Relaxed structures: AlTaO4

Biaxial strain was applied to AlTaO4 in the (001) plane. Positive strain is tensile. Indices refer to the conventional cell of the ordered crystal (Cmc21). The atoms and the rest of the lattice relaxed, so that the only stress is the imposed one.

AlTaO4 (Cmc21), -1.5% biaxial strain in the (001) plane, relaxed in PBEsol:
{"group": "Cmc2_1", "cell": {"a": 3.564, "b": 15.696, "c": 5.028}, "sites": [["Al", "4a", 0, 0.2422, 0.0004], ["O", "4a", 0, 0.1259, 0.8896], ["O", "4a", 0, 0.2636, 0.3689], ["O", "4a", 0, 0.3542, 0.9408], ["O", "4a", 0, 0.4853, 0.5996], ["Ta", "4a", 0, 0.4125, 0.2673]]}

AlTaO4 (Cmc21), -1.5% biaxial strain in the (001) plane, relaxed in r2SCAN:
{"group": "Cmc2_1", "cell": {"a": 3.546, "b": 15.762, "c": 5.036}, "sites": [["Al", "4a", 0, 0.2433, 0.9964], ["O", "4a", 0, 0.1267, 0.8918], ["O", "4a", 0, 0.2623, 0.3639], ["O", "4a", 0, 0.3547, 0.9442], ["O", "4a", 0, 0.4855, 0.6022], ["Ta", "4a", 0, 0.4128, 0.2682]]}

AlTaO4 (Cmc21), -0.75% biaxial strain in the (001) plane, relaxed in PBEsol:
{"group": "Cmc2_1", "cell": {"a": 3.591, "b": 15.815, "c": 4.978}, "sites": [["Al", "4a", 0, 0.2416, 0.0024], ["O", "4a", 0, 0.126, 0.8883], ["O", "4a", 0, 0.2642, 0.3738], ["O", "4a", 0, 0.353, 0.9385], ["O", "4a", 0, 0.4868, 0.5964], ["Ta", "4a", 0, 0.4118, 0.2672]]}

AlTaO4 (Cmc21), -0.75% biaxial strain in the (001) plane, relaxed in r2SCAN:
{"group": "Cmc2_1", "cell": {"a": 3.573, "b": 15.882, "c": 4.987}, "sites": [["Al", "4a", 0, 0.2426, 0.9986], ["O", "4a", 0, 0.1268, 0.8904], ["O", "4a", 0, 0.2629, 0.369], ["O", "4a", 0, 0.3535, 0.9417], ["O", "4a", 0, 0.487, 0.599], ["Ta", "4a", 0, 0.4122, 0.2678]]}

AlTaO4 (Cmc21), +0.75% biaxial strain in the (001) plane, relaxed in PBEsol:
{"group": "Cmc2_1", "cell": {"a": 3.646, "b": 16.054, "c": 4.89}, "sites": [["Al", "4a", 0, 0.2409, 0.0041], ["O", "4a", 0, 0.1264, 0.8864], ["O", "4a", 0, 0.2648, 0.3811], ["O", "4a", 0, 0.3511, 0.9355], ["O", "4a", 0, 0.4897, 0.5911], ["Ta", "4a", 0, 0.4107, 0.2683]]}

AlTaO4 (Cmc21), +0.75% biaxial strain in the (001) plane, relaxed in r2SCAN:
{"group": "Cmc2_1", "cell": {"a": 3.627, "b": 16.122, "c": 4.9}, "sites": [["Al", "4a", 0, 0.2419, 0.0008], ["O", "4a", 0, 0.1271, 0.8882], ["O", "4a", 0, 0.2636, 0.3766], ["O", "4a", 0, 0.3516, 0.9385], ["O", "4a", 0, 0.4897, 0.5942], ["Ta", "4a", 0, 0.4112, 0.2683]]}

AlTaO4 (Cmc21), +1.5% biaxial strain in the (001) plane, relaxed in PBEsol:
{"group": "Cmc2_1", "cell": {"a": 3.673, "b": 16.174, "c": 4.85}, "sites": [["Al", "4a", 0, 0.2408, 0.0039], ["O", "4a", 0, 0.1267, 0.8857], ["O", "4a", 0, 0.2649, 0.3837], ["O", "4a", 0, 0.3505, 0.9345], ["O", "4a", 0, 0.491, 0.5896], ["Ta", "4a", 0, 0.4103, 0.2693]]}

AlTaO4 (Cmc21), +1.5% biaxial strain in the (001) plane, relaxed in r2SCAN:
{"group": "Cmc2_1", "cell": {"a": 3.654, "b": 16.242, "c": 4.862}, "sites": [["Al", "4a", 0, 0.2416, 0.001], ["O", "4a", 0, 0.1272, 0.8874], ["O", "4a", 0, 0.2637, 0.3795], ["O", "4a", 0, 0.3509, 0.9374], ["O", "4a", 0, 0.491, 0.5925], ["Ta", "4a", 0, 0.4107, 0.2689]]}

AlTaO4 (Cmc21), +1.5% biaxial strain in the (001) plane, other dimensions held, relaxed in PBEsol:
{"group": "Cmc2_1", "cell": {"a": 3.673, "b": 16.174, "c": 4.933}, "sites": [["Al", "4a", 0, 0.241, 0.0039], ["O", "4a", 0, 0.1264, 0.8846], ["O", "4a", 0, 0.2646, 0.3803], ["O", "4a", 0, 0.3508, 0.9402], ["O", "4a", 0, 0.4907, 0.5895], ["Ta", "4a", 0, 0.4108, 0.2681]]}

AlTaO4 (Cmc21), +1.5% biaxial strain in the (001) plane, other dimensions held, relaxed in r2SCAN:
{"group": "Cmc2_1", "cell": {"a": 3.654, "b": 16.242, "c": 4.942}, "sites": [["Al", "4a", 0, 0.2419, 0.0011], ["O", "4a", 0, 0.1269, 0.8862], ["O", "4a", 0, 0.2635, 0.3762], ["O", "4a", 0, 0.3512, 0.9429], ["O", "4a", 0, 0.4906, 0.5926], ["Ta", "4a", 0, 0.4113, 0.2676]]}
